Relaxed structures: ZrCd

Films of ZrCd with (110) faces were cut to different thicknesses. Each has the bulk's composition, and bare surfaces. The in-plane lattice was held at the bulk's, and all atoms relaxed.

The (110) surface of ZrCd (P4/nmm), 4.3 Å film, relaxed in r2SCAN:
8
Lattice="9.0029 0 0 0 4.4032 0 0 0 15.171" pbc="T T F"
Cd 5.573 1.101 6.473
Cd 3.43 3.302 6.473
Zr 1.135 1.101 6.592
Zr 7.868 3.302 6.592
Zr 7.868 1.101 8.579
Zr 1.135 3.302 8.579
Cd 3.43 1.101 8.698
Cd 5.573 3.302 8.698

The (110) surface of ZrCd (P4/nmm), 4.3 Å film, relaxed in PBEsol:
8
Lattice="8.9273 0 0 0 4.3421 0 0 0 15.171" pbc="T T F"
Cd 5.538 1.086 6.484
Cd 3.389 3.257 6.484
Zr 1.114 1.086 6.597
Zr 7.813 3.257 6.597
Zr 7.813 1.086 8.574
Zr 1.114 3.257 8.574
Cd 3.389 1.086 8.687
Cd 5.538 3.257 8.687

The (110) surface of ZrCd (P4/nmm), 4.3 Å film, relaxed in r2SCAN+rVV10:
8
Lattice="8.9585 0 0 0 4.3829 0 0 0 15.171" pbc="T T F"
Cd 5.538 1.096 6.474
Cd 3.42 3.287 6.474
Zr 1.136 1.096 6.589
Zr 7.823 3.287 6.589
Zr 7.823 1.096 8.582
Zr 1.136 3.287 8.582
Cd 3.42 1.096 8.697
Cd 5.538 3.287 8.697

The (110) surface of ZrCd (P4/nmm), 6.5 Å film, relaxed in r2SCAN:
12
Lattice="9.0029 0 0 0 4.4032 0 0 0 17.3421" pbc="T T F"
Zr 1.132 1.101 6.532
Cd 5.554 1.101 6.505
Cd 3.449 3.302 6.505
Zr 7.871 3.302 6.532
Cd 3.398 1.101 8.671
Zr 7.847 1.101 8.671
Zr 1.156 3.302 8.671
Cd 5.605 3.302 8.671
Zr 1.132 1.101 10.81
Cd 5.554 1.101 10.837
Cd 3.449 3.302 10.837
Zr 7.871 3.302 10.81

The (110) surface of ZrCd (P4/nmm), 6.5 Å film, relaxed in PBEsol:
12
Lattice="8.9273 0 0 0 4.3421 0 0 0 17.3421" pbc="T T F"
Cd 5.517 1.086 6.507
Cd 3.41 3.257 6.507
Zr 1.118 1.086 6.582
Zr 7.809 3.257 6.582
Cd 3.39 1.086 8.671
Zr 7.759 1.086 8.671
Zr 1.168 3.257 8.671
Cd 5.537 3.257 8.671
Zr 1.118 1.086 10.76
Cd 5.517 1.086 10.835
Cd 3.41 3.257 10.835
Zr 7.809 3.257 10.76

The (110) surface of ZrCd (P4/nmm), 6.5 Å film, relaxed in r2SCAN+rVV10:
12
Lattice="8.9585 0 0 0 4.3829 0 0 0 17.3421" pbc="T T F"
Zr 1.134 1.096 6.529
Cd 5.52 1.096 6.51
Cd 3.438 3.287 6.51
Zr 7.825 3.287 6.529
Cd 3.386 1.096 8.671
Zr 7.805 1.096 8.671
Zr 1.154 3.287 8.671
Cd 5.572 3.287 8.671
Zr 1.134 1.096 10.813
Cd 5.52 1.096 10.832
Cd 3.438 3.287 10.832
Zr 7.825 3.287 10.813

The (110) surface of ZrCd (P4/nmm), 8.7 Å film, relaxed in r2SCAN+rVV10:
16
Lattice="8.9585 0 0 0 4.3829 0 0 0 19.5131" pbc="T T F"
Zr 1.173 1.096 6.549
Cd 5.503 1.096 6.51
Cd 3.456 3.287 6.51
Zr 7.786 3.287 6.549
Zr 7.82 1.096 8.607
Zr 1.139 3.287 8.607
Cd 3.398 1.096 8.697
Cd 5.56 3.287 8.697
Cd 5.56 1.096 10.816
Cd 3.398 3.287 10.816
Zr 1.139 1.096 10.906
Zr 7.82 3.287 10.906
Cd 3.456 1.096 13.003
Zr 7.786 1.096 12.965
Zr 1.173 3.287 12.965
Cd 5.503 3.287 13.003
